Relaxed structures: Bi2Sb4SeTe8

Shear strain was applied to Bi2Sb4SeTe8 between [1-100] and [11-20]. The strain is the decrease of the right angle between them, in hundredths of a radian. Indices refer to the conventional cell of the ordered crystal (P3m1). Only the atoms relaxed in the strained cells.

Bi2Sb4SeTe8 (P3m1), relaxed in rev-vdW-DF2 (VASP):
{"group": "P3m1", "cell": {"a": 4.327, "c": 30.161}, "sites": [["Bi", "1b", "1/3", "2/3", 0.0683], ["Bi", "1c", "2/3", "1/3", 0.7273], ["Sb", "1a", 0, 0, 0.406], ["Sb", "1a", 0, 0, 0.5924], ["Sb", "1b", "1/3", "2/3", 0.2747], ["Sb", "1c", "2/3", "1/3", 0.9336], ["Se", "1b", "1/3", "2/3", 0.4535], ["Te", "1a", 0, 0, 0.2176], ["Te", "1a", 0, 0, 0.7869], ["Te", "1a", 0, 0, 0.9995], ["Te", "1b", "1/3", "2/3", 0.6587], ["Te", "1b", "1/3", "2/3", 0.8769], ["Te", "1c", "2/3", "1/3", 0.1278], ["Te", "1c", "2/3", "1/3", 0.3408], ["Te", "1c", "2/3", "1/3", 0.5361]]}

Bi2Sb4SeTe8 (P3m1), +2.25% shear strain between [1-100] and [11-20], relaxed in HSE06+D3 (VASP):
15
Lattice="3.7179 2.1743 0 -3.67 2.0911 0 0 0 30.7274" pbc="T T T"
Bi -1.209 2.127 2.053
Te 1.253 2.169 3.818
Te 0.049 4.242 6.773
Sb -1.2 2.128 8.464
Te 1.256 2.155 10.436
Sb 0.014 0.074 12.389
Se -1.206 2.153 13.78
Te 1.252 2.105 16.625
Sb 0.046 4.235 18.285
Te -1.21 2.11 20.255
Bi 1.254 2.158 22.32
Te -0.002 0.026 24.085
Te -1.21 2.074 27.078
Sb 1.252 2.112 28.746
Te 0.045 4.254 30.711

Bi2Sb4SeTe8 (P3m1), +2.25% shear strain between [1-100] and [11-20], relaxed in rev-vdW-DF2 (VASP):
15
Lattice="3.7723 2.206 0 -3.7236 2.1217 0 0 0 30.1573" pbc="T T T"
Bi -1.224 2.161 2.061
Te 1.274 2.203 3.854
Te 0.049 4.304 6.563
Sb -1.225 2.142 8.283
Te 1.274 2.179 10.278
Sb 0.002 0.028 12.244
Se -1.225 2.171 13.674
Te 1.273 2.15 16.166
Sb 0.048 4.312 17.864
Te -1.225 2.148 19.864
Bi 1.274 2.188 21.934
Te 0 0.025 23.731
Te -1.225 2.123 26.446
Sb 1.273 2.161 28.154
Te 0.049 4.327 30.142

Bi2Sb4SeTe8 (P3m1), +2.25% shear strain between [1-100] and [11-20], relaxed in r2SCAN+D3(BJ) (VASP):
15
Lattice="3.7404 2.1874 0 -3.6921 2.1038 0 0 0 30.7275" pbc="T T T"
Bi -1.215 2.141 2.061
Te 1.262 2.184 3.834
Te 0.049 4.266 6.779
Sb -1.211 2.132 8.482
Te 1.263 2.165 10.466
Sb 0.007 0.057 12.426
Se -1.214 2.161 13.83
Te 1.262 2.124 16.572
Sb 0.047 4.266 18.249
Te -1.216 2.127 20.233
Bi 1.262 2.172 22.305
Te -0.001 0.028 24.08
Te -1.216 2.093 27.053
Sb 1.261 2.131 28.736
Te 0.047 4.284 30.713

Bi2Sb4SeTe8 (P3m1), +4.5% shear strain between [1-100] and [11-20], relaxed in HSE06+D3 (VASP):
15
Lattice="3.7419 2.2158 0 -3.646 2.0496 0 0 0 30.7274" pbc="T T T"
Bi -1.206 2.101 2.053
Te 1.254 2.187 3.816
Te -3.616 2.045 6.744
Sb -1.114 2.18 8.434
Te 1.305 2.22 10.406
Sb 0.099 0.21 12.364
Se -1.158 2.213 13.763
Te 1.255 2.051 16.65
Sb 0.072 4.177 18.31
Te -1.208 2.06 20.281
Bi 1.258 2.152 22.345
Te -0.023 0.023 24.109
Te -1.211 1.995 27.083
Sb 1.25 2.071 28.75
Te 0.069 4.222 30.713

Bi2Sb4SeTe8 (P3m1), +4.5% shear strain between [1-100] and [11-20], relaxed in rev-vdW-DF2 (VASP):
15
Lattice="3.7966 2.2482 0 -3.6992 2.0795 0 0 0 30.1573" pbc="T T T"
Bi -1.199 2.156 2.06
Te 1.299 2.242 3.854
Te 0.1 4.284 6.566
Sb -1.199 2.121 8.284
Te 1.3 2.197 10.279
Sb 0.01 0.058 12.242
Se -1.2 2.18 13.674
Te 1.294 2.136 16.166
Sb 0.092 4.293 17.864
Te -1.203 2.132 19.864
Bi 1.297 2.211 21.933
Te -0.001 0.049 23.729
Te -1.202 2.081 26.448
Sb 1.294 2.157 28.154
Te 0.097 4.325 30.142

Bi2Sb4SeTe8 (P3m1), +4.5% shear strain between [1-100] and [11-20], relaxed in r2SCAN+D3(BJ) (VASP):
15
Lattice="3.7645 2.2292 0 -3.668 2.062 0 0 0 30.7275" pbc="T T T"
Bi -1.195 2.134 2.061
Te 1.281 2.22 3.833
Te 0.104 4.25 6.777
Sb -1.169 2.133 8.479
Te 1.293 2.193 10.462
Sb 0.038 0.129 12.423
Se -1.186 2.182 13.828
Te 1.277 2.095 16.576
Sb 0.086 4.234 18.252
Te -1.2 2.1 20.236
Bi 1.281 2.191 22.306
Te -0.008 0.049 24.079
Te -1.198 2.036 27.056
Sb 1.278 2.112 28.738
Te 0.09 4.272 30.714

Bi2Sb4SeTe8 (P3m1), +6.75% shear strain between [1-100] and [11-20], relaxed in HSE06+D3 (VASP):
15
Lattice="3.7659 2.2574 0 -3.622 2.008 0 0 0 30.7274" pbc="T T T"
Bi -1.214 2.077 2.057
Te 1.247 2.21 3.819
Te -3.543 2.041 6.721
Sb -1.014 2.238 8.41
Te 1.376 2.304 10.383
Sb 0.192 0.342 12.346
Se -1.086 2.293 13.755
Te 1.251 1.979 16.668
Sb 0.085 4.095 18.326
Te -1.21 1.999 20.294
Bi 1.254 2.135 22.357
Te 3.716 2.27 24.119
Te -1.221 1.917 27.09
Sb 1.234 2.027 28.756
Te 0.085 4.195 30.718

Bi2Sb4SeTe8 (P3m1), +6.75% shear strain between [1-100] and [11-20], relaxed in rev-vdW-DF2 (VASP):
15
Lattice="3.8209 2.2903 0 -3.6749 2.0374 0 0 0 30.1573" pbc="T T T"
Bi -1.175 2.152 2.059
Te 1.322 2.282 3.851
Te 0.152 4.261 6.571
Sb -1.171 2.1 8.286
Te 1.327 2.213 10.281
Sb 0.023 0.088 12.24
Se -1.172 2.189 13.674
Te 1.315 2.122 16.167
Sb 0.135 4.275 17.863
Te -1.181 2.117 19.862
Bi 1.32 2.236 21.93
Te -0.003 0.076 23.724
Te -1.181 2.037 26.452
Sb 1.313 2.151 28.157
Te 0.144 4.322 30.142

Bi2Sb4SeTe8 (P3m1), +6.75% shear strain between [1-100] and [11-20], relaxed in r2SCAN+D3(BJ) (VASP):
15
Lattice="3.7887 2.271 0 -3.6438 2.0202 0 0 0 30.7275" pbc="T T T"
Bi -1.188 2.114 2.065
Te 1.287 2.245 3.835
Te 0.182 4.256 6.765
Sb -1.095 2.155 8.465
Te 1.345 2.243 10.447
Sb 0.109 0.223 12.409
Se -1.136 2.222 13.822
Te 1.281 2.056 16.586
Sb 0.109 4.188 18.261
Te -1.194 2.068 20.243
Bi 1.286 2.202 22.311
Te -0.027 0.063 24.083
Te -1.195 1.966 27.064
Sb 1.276 2.076 28.746
Te 0.119 4.25 30.719
